Cd2PF (R-3m)

This crystal was modelled from Zn2PF (R-3m; itself made from MgO by substitution) by replacing Zn by Cd.

How was it computed?
PBEsol: plane-wave DFT (Quantum ESPRESSO), gave the structure
PET-MAD-S 1.6: machine-learned potential, relaxed for itself

Computing times, on virtual CPUs of a shared server
Method | k-points | One run
PBEsol (Quantum ESPRESSO) | 12×12×12 | 2.1 min on 2 CPUs
PET-MAD-S 1.6 | n/a | under 1 s on 1 CPU
One run is the wall time to compute the 4-atom cell from scratch, at fixed geometry with those k-points, plus any analysis of its bands, orbitals and charges, which differs between methods.

A machine-learned potential finds that this structure, once disturbed, distorts and gains at least 173 meV per atom. The density of states is a broadened average over interpolated bands, and can be 20% or more from the value at the Fermi level itself. The formation energy's elemental references include orthorhombic P. The Fermi velocity is from interpolated bands, which at times puts it 10 to 20% too low.

What does the calculation predict?
Property | PBEsol | PET-MAD-S 1.6
Formation energy (eV/atom) | −0.619 | −0.781
Volume per atom (Å³) | 17.60 | 17.93
Density of states at E_F (states/eV per atom) | 0.20 | n/a
Mean Fermi velocity (10⁵ m/s) | 4.6 | n/a

It has no band gap in PBEsol.

What is known of its stability?
At 0 K, PET-MAD-S 1.6 finds it unstable against strain.

Where are the atoms?
data_Cd2PF
_symmetry_space_group_name_H-M 'R-3m'
_symmetry_Int_Tables_number 166
_cell_length_a 3.979
_cell_length_b 3.979
_cell_length_c 15.408
_cell_angle_alpha 90
_cell_angle_beta 90
_cell_angle_gamma 120
loop_
_atom_site_label
_atom_site_fract_x
_atom_site_fract_y
_atom_site_fract_z
F1 0 0 0.5
P1 0 0 0
Cd1 0 0 0.2499